Relaxed structures: Pb2ZrHfO6

Hydrostatic pressure was applied to Pb2ZrHfO6. The atoms and the lattice relaxed at each pressure.

Pb2ZrHfO6 (P4/mmm), unstable to distortion according to a learned potential, relaxed in LDA (VASP):
{"group": "P4/mmm", "cell": {"a": 5.785, "c": 4.089}, "sites": [["Hf", "1a", 0, 0, 0], ["O", "1b", 0, 0, 0.5], ["O", "1d", 0.5, 0.5, 0.5], ["O", "4j", 0.2487, 0.2487, 0], ["Pb", "2e", 0, 0.5, 0.5], ["Zr", "1c", 0.5, 0.5, 0]]}

Pb2ZrHfO6 (P4/mmm), at 3 GPa, relaxed in PBE (ABINIT):
{"group": "P4/mmm", "cell": {"a": 5.863, "c": 4.145}, "sites": [["Hf", "1a", 0, 0, 0], ["O", "1b", 0, 0, 0.5], ["O", "1d", 0.5, 0.5, 0.5], ["O", "4j", 0.249, 0.249, 0], ["Pb", "2e", 0, 0.5, 0.5], ["Zr", "1c", 0.5, 0.5, 0]]}

Pb2ZrHfO6 (P4/mmm), at 6 GPa, relaxed in PBE (ABINIT):
{"group": "P4/mmm", "cell": {"a": 5.83, "c": 4.122}, "sites": [["Hf", "1a", 0, 0, 0], ["O", "1b", 0, 0, 0.5], ["O", "1d", 0.5, 0.5, 0.5], ["O", "4j", 0.249, 0.249, 0], ["Pb", "2e", 0, 0.5, 0.5], ["Zr", "1c", 0.5, 0.5, 0]]}

Pb2ZrHfO6 (P4/mmm), at 9 GPa, relaxed in PBE (ABINIT):
{"group": "P4/mmm", "cell": {"a": 5.8, "c": 4.1}, "sites": [["Hf", "1a", 0, 0, 0], ["O", "1b", 0, 0, 0.5], ["O", "1d", 0.5, 0.5, 0.5], ["O", "4j", 0.2491, 0.2491, 0], ["Pb", "2e", 0, 0.5, 0.5], ["Zr", "1c", 0.5, 0.5, 0]]}

Pb2ZrHfO6 (P4/mmm), at 9 GPa, relaxed in LDA (VASP):
{"group": "P4/mmm", "cell": {"a": 5.702, "c": 4.031}, "sites": [["Hf", "1a", 0, 0, 0], ["O", "1b", 0, 0, 0.5], ["O", "1d", 0.5, 0.5, 0.5], ["O", "4j", 0.2488, 0.2488, 0], ["Pb", "2e", 0, 0.5, 0.5], ["Zr", "1c", 0.5, 0.5, 0]]}
